Relaxed structures: Mn2Co21B6

In Mn2Co21B6, one Co atom in 21 (12-fold site) was replaced by Fe, Pd or Pt. All runs used one cell of 29 atoms, in which the atoms and the lattice relaxed.

Fe substituting for Co (12-fold site) in Mn2Co21B6 (Fm-3m), 1 in 21, spin-polarized, relaxed in PBEsol (VASP):
{"group": "Fm-3m", "cell": {"a": 10.278}, "sites": [["B", "24e", 0, 0, 0.2749], ["Co", "32f", 0.1196, 0.1196, 0.3804], ["Co", "48h", 0, 0.1699, 0.1699], ["Fe", "4a", 0, 0, 0], ["Mn", "8c", 0.25, 0.25, 0.25]]}

Pd substituting for Co (12-fold site) in Mn2Co21B6 (Fm-3m), 1 in 21, spin-polarized, relaxed in PBEsol (VASP):
{"group": "Fm-3m", "cell": {"a": 10.321}, "sites": [["B", "24e", 0, 0, 0.2753], ["Co", "32f", 0.1192, 0.1192, 0.3808], ["Co", "48h", 0, 0.1719, 0.1719], ["Mn", "8c", 0.25, 0.25, 0.25], ["Pd", "4a", 0, 0, 0]]}

Pt substituting for Co (12-fold site) in Mn2Co21B6 (Fm-3m), 1 in 21, spin-polarized, relaxed in PBEsol (VASP):
{"group": "Fm-3m", "cell": {"a": 10.331}, "sites": [["B", "24e", 0, 0, 0.2765], ["Co", "32f", 0.1192, 0.1192, 0.3808], ["Co", "48h", 0, 0.1719, 0.1719], ["Mn", "8c", 0.25, 0.25, 0.25], ["Pt", "4a", 0, 0, 0]]}
